Crystal record: CrNb (Pm-3m)

This crystal was derived from TiNb (Pm-3m) by replacing Ti by Cr.

Method
We optimised the atoms and lattice with plane-wave r2SCAN in VASP, keeping the symmetry. For comparison we relaxed it with PBEsol (Quantum ESPRESSO).

Computing times, on virtual CPUs of a shared Intel Xeon server
Method | k-points | One run
r2SCAN (VASP) | 11×11×11 | not given
PBEsol (Quantum ESPRESSO) | 11×11×11 | 18 s on 1 CPU
r2SCAN+SOC (VASP) | 11×11×11 | not given
mBEEF (VASP) | 11×11×11 | not given
MS2 (GPAW) | 11×11×11 | not given
RPA@r2SCAN (VASP) | n/a | not given
One run is the wall time to compute the 2-atom cell from scratch, at fixed geometry with those k-points, plus any analysis of its bands, orbitals and charges, which differs between methods. The RPA's time for a cell covers about twenty starts of its program, on the primitive cell and several k-meshes, which count as one run.

r2SCAN: This metal's shear constants change too much with the k-mesh or smearing to give. The properties listed below are for a state with no moment on Cr. The thermal expansion is from quasi-harmonic theory to first order, for the perfect crystal. Against 74 measured crystals, r2SCAN's mean coefficient was typically 10% off, and one time in ten 30% or more. PBEsol's was no worse, at 9% and 21%. The phonons were computed in supercells, with k-meshes of their own and a smearing of 0.3 eV. The heat capacity is that of harmonic phonons and any free electrons at the static lattice, with the work of expansion. Against 65 measured crystals, the heat capacity in r2SCAN or PBEsol was typically 1.5% off, and one time in ten 5% or more.

Structure
data_CrNb
_symmetry_space_group_name_H-M 'Pm-3m'
_symmetry_Int_Tables_number 221
_cell_length_a 3.083
_cell_length_b 3.083
_cell_length_c 3.083
_cell_angle_alpha 90
_cell_angle_beta 90
_cell_angle_gamma 90
loop_
_atom_site_label
_atom_site_fract_x
_atom_site_fract_y
_atom_site_fract_z
Cr1 0 0 0
Nb1 0.5 0.5 0.5

Stability
At 0 K, r2SCAN finds no imaginary vibration at the zone centre. In r2SCAN it is unstable against its elements. The RPA's numerical error is about 5 meV per atom in a crystal with a clear gap and 15 in one without, or at times three times that, so it doesn't resolve smaller differences. Its formation energies count from magnetic elements whose own energies can be 0.1 to 0.2 eV per atom off. In RPA@r2SCAN (VASP), at the r2SCAN geometry, this crystal's formation energy from the elements is 0.049 eV/atom.

Properties
Property | Method and value
Formation energy (eV/atom) | r2SCAN gives 0.184, PBEsol gives 0.055
Volume per atom (Å³) | r2SCAN gives 14.66, PBEsol gives 14.35
Mean linear thermal expansion coefficient at 300 K (10⁻⁶/K) | r2SCAN gives 6.86
Heat capacity at constant pressure at 300 K (J/(K·mol of atoms)) | r2SCAN gives 23.8

It has no band gap in r2SCAN, and the states at the Fermi level are mainly Cr d. The hybrid HSE06 in the program VASP has no result, as it failed a test of convergence.